Relaxed structures: HfNCl

One point defect at a time was put into strained HfNCl: Cl-on-N antisite; N interstitial; Hf interstitial. The perfect cell has 24 atoms. Its lattice was held, and the atoms relaxed.

HfNCl (R-3m), under +1.6% of biaxial strain in the (0001) plane (on the ordered crystal's own axes), relaxed in PBE+D3(BJ):
{"group": "R-3m", "cell": {"a": 3.631, "c": 27.34}, "sites": [["Cl", "6c", 0, 0, 0.3878], ["Hf", "6c", 0, 0, 0.1198], ["N", "6c", 0, 0, 0.198]]}

A neutral Cl-on-N antisite in HfNCl (R-3m), under +1.6% of biaxial strain in the (0001) plane (on the ordered crystal's own axes), 24-atom cell, relaxed in PBE+D3(BJ):
{"group": "R3m", "cell": {"a": 7.262, "c": 27.34}, "sites": [["Cl", "3a", 0, 0, 0.2034], ["Cl", "3a", 0, 0, 0.3886], ["Cl", "3a", 0, 0, 0.619], ["Cl", "9b", 0.0017, 0.5009, 0.385], ["Cl", "9b", 0.0039, 0.502, 0.6133], ["Hf", "3a", 0, 0, 0.1105], ["Hf", "3a", 0, 0, 0.8821], ["Hf", "9b", 0.0021, 0.501, 0.12], ["Hf", "9b", 0.193, 0.386, 0.2143], ["N", "3a", 0, 0, 0.8004], ["N", "9b", 0.0105, 0.5052, 0.8016], ["N", "9b", 0.174, 0.3481, 0.5312]]}

A neutral N interstitial in HfNCl (R-3m), under +1.6% of biaxial strain in the (0001) plane (on the ordered crystal's own axes), 24-atom cell, spin-polarized, relaxed in PBE+D3(BJ):
25
Lattice="3.6311 6.2893 0 -7.2623 0 0 0 -4.1929 9.1135" pbc="T T T"
Cl -5.49 0.791 0.626
Cl -1.859 1.067 1.53
Cl -3.674 4.186 1.538
Cl -0.044 4.186 1.538
N -5.49 1.231 2.218
Hf -3.716 0.014 3.345
Hf -0.002 0.014 3.345
Hf -1.859 3.137 3.324
Hf 1.772 3.145 3.322
N -1.859 -1.016 3.738
N -5.49 -1.096 3.771
N -3.643 2.112 3.775
N -0.076 2.112 3.775
N -3.698 0.005 5.456
N -0.021 0.005 5.456
N -1.859 3.131 5.501
N 1.772 3.141 5.458
Hf -1.859 -1.046 5.846
Hf -5.49 -1.063 5.896
Hf -3.682 2.098 5.893
Hf -0.036 2.098 5.893
Cl -3.628 -2.066 7.642
Cl -0.09 -2.066 7.642
Cl -1.859 0.968 7.616
Cl 1.772 1.049 7.686

A neutral Hf interstitial in HfNCl (R-3m), under +1.6% of biaxial strain in the (0001) plane (on the ordered crystal's own axes), 24-atom cell, spin-polarized, relaxed in PBE+D3(BJ):
{"group": "R-3m", "cell": {"a": 7.262, "c": 27.34}, "sites": [["Cl", "6c", 0, 0, 0.3884], ["Cl", "18h", 0.0126, 0.5063, 0.3825], ["Hf", "3a", 0, 0, 0], ["Hf", "6c", 0, 0, 0.1241], ["Hf", "18h", 0.0079, 0.504, 0.1217], ["N", "6c", 0, 0, 0.2022], ["N", "18h", 0.0072, 0.5036, 0.8006]]}
